Relaxed structures: Ge

In pure Ge, one Ge atom in 48 (site 1 of 2) was replaced by Cr or Br. All runs used one cell of 48 atoms, in which the atoms and the lattice relaxed.

Ge (P43212), relaxed in HISS:
{"group": "P4_32_12", "cell": {"a": 5.904, "c": 7.031}, "sites": [["Ge", "4a", 0.0838, 0.0838, 0], ["Ge", "8b", 0.1272, 0.669, 0.9943]]}

Cr substituting for Ge (site 1 of 2) in Ge (P43212), 1 in 48, spin-polarized, relaxed in r2SCAN:
{"group": "C2", "cell": {"a": 14.159, "b": 16.81, "c": 11.005, "beta": 129.93}, "sites": [["Cr", "2a", 0, 0.0388, 0], ["Ge", "2a", 0, 0.5433, 0], ["Ge", "2b", 0, 0.2087, 0.5], ["Ge", "2b", 0, 0.7068, 0.5], ["Ge", "4c", 0.0703, 0.1142, 0.3979], ["Ge", "4c", 0.0735, 0.614, 0.3997], ["Ge", "4c", 0.0745, 0.3852, 0.3946], ["Ge", "4c", 0.0801, 0.7514, 0.9129], ["Ge", "4c", 0.0802, 0.8837, 0.4044], ["Ge", "4c", 0.0865, 0.2498, 0.9185], ["Ge", "4c", 0.1108, 0.8007, 0.7273], ["Ge", "4c", 0.114, 0.3012, 0.7308], ["Ge", "4c", 0.1167, 0.4497, 0.2275], ["Ge", "4c", 0.1176, 0.9484, 0.2347], ["Ge", "4c", 0.1281, 0.1975, 0.2659], ["Ge", "4c", 0.1346, 0.6995, 0.2733], ["Ge", "4c", 0.1367, 0.5518, 0.7689], ["Ge", "4c", 0.1392, 0.0519, 0.7726], ["Ge", "4c", 0.1666, 0.4987, 0.5837], ["Ge", "4c", 0.1678, 0, 0.5858], ["Ge", "4c", 0.1726, 0.6371, 0.1006], ["Ge", "4c", 0.1736, 0.1348, 0.1021], ["Ge", "4c", 0.1752, 0.8659, 0.1004], ["Ge", "4c", 0.1802, 0.3653, 0.1019], ["Ge", "4c", 0.2471, 0.2911, 0.4957], ["Ge", "4c", 0.2496, 0.9592, 0.0015]]}

Cr substituting for Ge (site 1 of 2) in Ge (P43212), 1 in 48, spin-polarized, relaxed in PBEsol:
{"group": "C2", "cell": {"a": 13.881, "b": 16.693, "c": 10.902, "beta": 129.44}, "sites": [["Cr", "2a", 0, 0.9682, 0], ["Ge", "2a", 0, 0.4535, 0], ["Ge", "2b", 0, 0.2921, 0.5], ["Ge", "2b", 0, 0.796, 0.5], ["Ge", "4c", 0.0691, 0.1317, 0.9055], ["Ge", "4c", 0.0731, 0.6352, 0.9018], ["Ge", "4c", 0.0758, 0.8703, 0.9064], ["Ge", "4c", 0.079, 0.4993, 0.4087], ["Ge", "4c", 0.0797, 0.0018, 0.4122], ["Ge", "4c", 0.0802, 0.3614, 0.9025], ["Ge", "4c", 0.1091, 0.7011, 0.7271], ["Ge", "4c", 0.11, 0.1998, 0.7331], ["Ge", "4c", 0.117, 0.5484, 0.2268], ["Ge", "4c", 0.1288, 0.0493, 0.2398], ["Ge", "4c", 0.131, 0.8011, 0.2651], ["Ge", "4c", 0.1322, 0.2983, 0.2745], ["Ge", "4c", 0.1383, 0.9483, 0.7698], ["Ge", "4c", 0.1403, 0.4487, 0.7731], ["Ge", "4c", 0.1646, 0.617, 0.589], ["Ge", "4c", 0.1697, 0.2472, 0.0933], ["Ge", "4c", 0.171, 0.7518, 0.0852], ["Ge", "4c", 0.173, 0.1148, 0.605], ["Ge", "4c", 0.1769, 0.3848, 0.5984], ["Ge", "4c", 0.1792, 0.8859, 0.5971], ["Ge", "4c", 0.2476, 0.7065, 0.4937], ["Ge", "4c", 0.2488, 0.0425, 0.9981]]}

Cr substituting for Ge (site 1 of 2) in Ge (P43212), 1 in 48, spin-polarized, relaxed in HSE06:
{"group": "C2", "cell": {"a": 14.093, "b": 16.805, "c": 10.965, "beta": 129.81}, "sites": [["Cr", "2a", 0, 0.0428, 0], ["Ge", "2a", 0, 0.5436, 0], ["Ge", "2b", 0, 0.208, 0.5], ["Ge", "2b", 0, 0.706, 0.5], ["Ge", "4c", 0.0723, 0.114, 0.3985], ["Ge", "4c", 0.0732, 0.385, 0.396], ["Ge", "4c", 0.0767, 0.614, 0.4015], ["Ge", "4c", 0.0787, 0.8831, 0.4052], ["Ge", "4c", 0.0799, 0.7513, 0.9122], ["Ge", "4c", 0.0856, 0.2503, 0.917], ["Ge", "4c", 0.1131, 0.8, 0.7277], ["Ge", "4c", 0.115, 0.4502, 0.2282], ["Ge", "4c", 0.1151, 0.9484, 0.2339], ["Ge", "4c", 0.1159, 0.3008, 0.7306], ["Ge", "4c", 0.1299, 0.1976, 0.2659], ["Ge", "4c", 0.133, 0.5505, 0.7673], ["Ge", "4c", 0.1362, 0.6998, 0.2727], ["Ge", "4c", 0.1374, 0.0513, 0.7726], ["Ge", "4c", 0.1681, 0.9997, 0.5864], ["Ge", "4c", 0.1682, 0.4986, 0.5857], ["Ge", "4c", 0.1733, 0.8657, 0.1001], ["Ge", "4c", 0.174, 0.6367, 0.0997], ["Ge", "4c", 0.178, 0.3657, 0.1013], ["Ge", "4c", 0.1806, 0.1371, 0.1051], ["Ge", "4c", 0.2469, 0.2915, 0.4959], ["Ge", "4c", 0.2495, 0.9585, 0.0017]]}

Cr substituting for Ge (site 1 of 2) in Ge (P43212), 1 in 48, spin-polarized, relaxed in HISS:
{"group": "C2", "cell": {"a": 14.08, "b": 16.71, "c": 10.913, "beta": 129.93}, "sites": [["Cr", "2a", 0, 0.0459, 0], ["Ge", "2a", 0, 0.5422, 0], ["Ge", "2b", 0, 0.2081, 0.5], ["Ge", "2b", 0, 0.7069, 0.5], ["Ge", "4c", 0.0699, 0.1135, 0.3974], ["Ge", "4c", 0.0742, 0.6138, 0.4006], ["Ge", "4c", 0.0751, 0.3848, 0.3957], ["Ge", "4c", 0.0802, 0.8836, 0.4025], ["Ge", "4c", 0.0812, 0.7508, 0.9142], ["Ge", "4c", 0.0864, 0.2506, 0.9184], ["Ge", "4c", 0.1104, 0.8007, 0.7274], ["Ge", "4c", 0.1133, 0.301, 0.7298], ["Ge", "4c", 0.1167, 0.9482, 0.2312], ["Ge", "4c", 0.1171, 0.4491, 0.2283], ["Ge", "4c", 0.1277, 0.1974, 0.2661], ["Ge", "4c", 0.1338, 0.699, 0.2723], ["Ge", "4c", 0.1343, 0.5502, 0.7667], ["Ge", "4c", 0.1395, 0.0515, 0.7725], ["Ge", "4c", 0.1674, 0.9993, 0.5847], ["Ge", "4c", 0.1679, 0.4985, 0.5843], ["Ge", "4c", 0.1723, 0.6361, 0.1005], ["Ge", "4c", 0.1768, 0.865, 0.1019], ["Ge", "4c", 0.181, 0.3656, 0.1026], ["Ge", "4c", 0.1846, 0.1399, 0.1108], ["Ge", "4c", 0.2474, 0.2908, 0.4969], ["Ge", "4c", 0.249, 0.9591, 0.0013]]}

Br substituting for Ge (site 1 of 2) in Ge (P43212), 1 in 48, relaxed in r2SCAN:
{"group": "C2", "cell": {"a": 14.275, "b": 16.955, "c": 11.017, "beta": 129.87}, "sites": [["Br", "2a", 0, 0.0304, 0], ["Ge", "2a", 0, 0.5433, 0], ["Ge", "2b", 0, 0.2074, 0.5], ["Ge", "2b", 0, 0.7068, 0.5], ["Ge", "4c", 0.0692, 0.8828, 0.3998], ["Ge", "4c", 0.0693, 0.6143, 0.3937], ["Ge", "4c", 0.0712, 0.1129, 0.401], ["Ge", "4c", 0.0767, 0.2501, 0.9126], ["Ge", "4c", 0.0777, 0.3869, 0.3999], ["Ge", "4c", 0.082, 0.7494, 0.9161], ["Ge", "4c", 0.107, 0.2996, 0.7283], ["Ge", "4c", 0.1164, 0.4507, 0.2286], ["Ge", "4c", 0.1324, 0.7881, 0.7448], ["Ge", "4c", 0.1333, 0.7001, 0.2715], ["Ge", "4c", 0.1334, 0.1969, 0.2762], ["Ge", "4c", 0.1372, 0.9361, 0.2498], ["Ge", "4c", 0.1384, 0.551, 0.7736], ["Ge", "4c", 0.139, 0.051, 0.7709], ["Ge", "4c", 0.162, 0.5028, 0.5823], ["Ge", "4c", 0.1682, 0.9988, 0.5856], ["Ge", "4c", 0.1725, 0.3675, 0.095], ["Ge", "4c", 0.1726, 0.6355, 0.1021], ["Ge", "4c", 0.1863, 0.8613, 0.1025], ["Ge", "4c", 0.2251, 0.1676, 0.151], ["Ge", "4c", 0.2484, 0.7937, 0.4989], ["Ge", "4c", 0.2499, 0.4588, 0.0004]]}

Br substituting for Ge (site 1 of 2) in Ge (P43212), 1 in 48, relaxed in PBEsol:
{"group": "C2", "cell": {"a": 13.996, "b": 16.887, "c": 10.927, "beta": 129.56}, "sites": [["Br", "2a", 0, 0.0389, 0], ["Ge", "2a", 0, 0.5458, 0], ["Ge", "2b", 0, 0.2057, 0.5], ["Ge", "2b", 0, 0.7046, 0.5], ["Ge", "4c", 0.0679, 0.8816, 0.4101], ["Ge", "4c", 0.0719, 0.3872, 0.4019], ["Ge", "4c", 0.0773, 0.2488, 0.9105], ["Ge", "4c", 0.0776, 0.75, 0.9107], ["Ge", "4c", 0.0784, 0.6144, 0.3979], ["Ge", "4c", 0.0787, 0.1126, 0.4052], ["Ge", "4c", 0.1088, 0.4513, 0.2268], ["Ge", "4c", 0.1149, 0.2981, 0.7298], ["Ge", "4c", 0.1258, 0.9392, 0.247], ["Ge", "4c", 0.1304, 0.5479, 0.7712], ["Ge", "4c", 0.1317, 0.7917, 0.7409], ["Ge", "4c", 0.1327, 0.0491, 0.7711], ["Ge", "4c", 0.1377, 0.1972, 0.2757], ["Ge", "4c", 0.1413, 0.7011, 0.272], ["Ge", "4c", 0.1659, 0.367, 0.0921], ["Ge", "4c", 0.1663, 0.5025, 0.5872], ["Ge", "4c", 0.1719, 0.9989, 0.592], ["Ge", "4c", 0.1761, 0.862, 0.0997], ["Ge", "4c", 0.1777, 0.6355, 0.0978], ["Ge", "4c", 0.229, 0.1648, 0.1473], ["Ge", "4c", 0.2494, 0.9562, 0], ["Ge", "4c", 0.2498, 0.2953, 0.4999]]}

Br substituting for Ge (site 1 of 2) in Ge (P43212), 1 in 48, relaxed in HSE06:
{"group": "C2", "cell": {"a": 14.222, "b": 16.956, "c": 10.983, "beta": 129.84}, "sites": [["Br", "2a", 0, 0.0292, 0], ["Ge", "2a", 0, 0.544, 0], ["Ge", "2b", 0, 0.2072, 0.5], ["Ge", "2b", 0, 0.7066, 0.5], ["Ge", "4c", 0.0669, 0.883, 0.4003], ["Ge", "4c", 0.071, 0.6147, 0.394], ["Ge", "4c", 0.0736, 0.1133, 0.4025], ["Ge", "4c", 0.0766, 0.3869, 0.4007], ["Ge", "4c", 0.0767, 0.2497, 0.9129], ["Ge", "4c", 0.0816, 0.7493, 0.915], ["Ge", "4c", 0.1083, 0.2994, 0.7287], ["Ge", "4c", 0.1145, 0.4514, 0.2288], ["Ge", "4c", 0.1339, 0.7882, 0.745], ["Ge", "4c", 0.1348, 0.1972, 0.276], ["Ge", "4c", 0.135, 0.7007, 0.2713], ["Ge", "4c", 0.1365, 0.936, 0.2502], ["Ge", "4c", 0.1365, 0.5505, 0.774], ["Ge", "4c", 0.1369, 0.0507, 0.7697], ["Ge", "4c", 0.1616, 0.503, 0.5828], ["Ge", "4c", 0.1691, 0.9989, 0.5863], ["Ge", "4c", 0.1704, 0.3674, 0.0949], ["Ge", "4c", 0.1742, 0.6353, 0.1016], ["Ge", "4c", 0.1849, 0.8615, 0.1013], ["Ge", "4c", 0.2263, 0.1666, 0.1502], ["Ge", "4c", 0.2482, 0.7944, 0.4998], ["Ge", "4c", 0.2498, 0.4583, 0.0014]]}
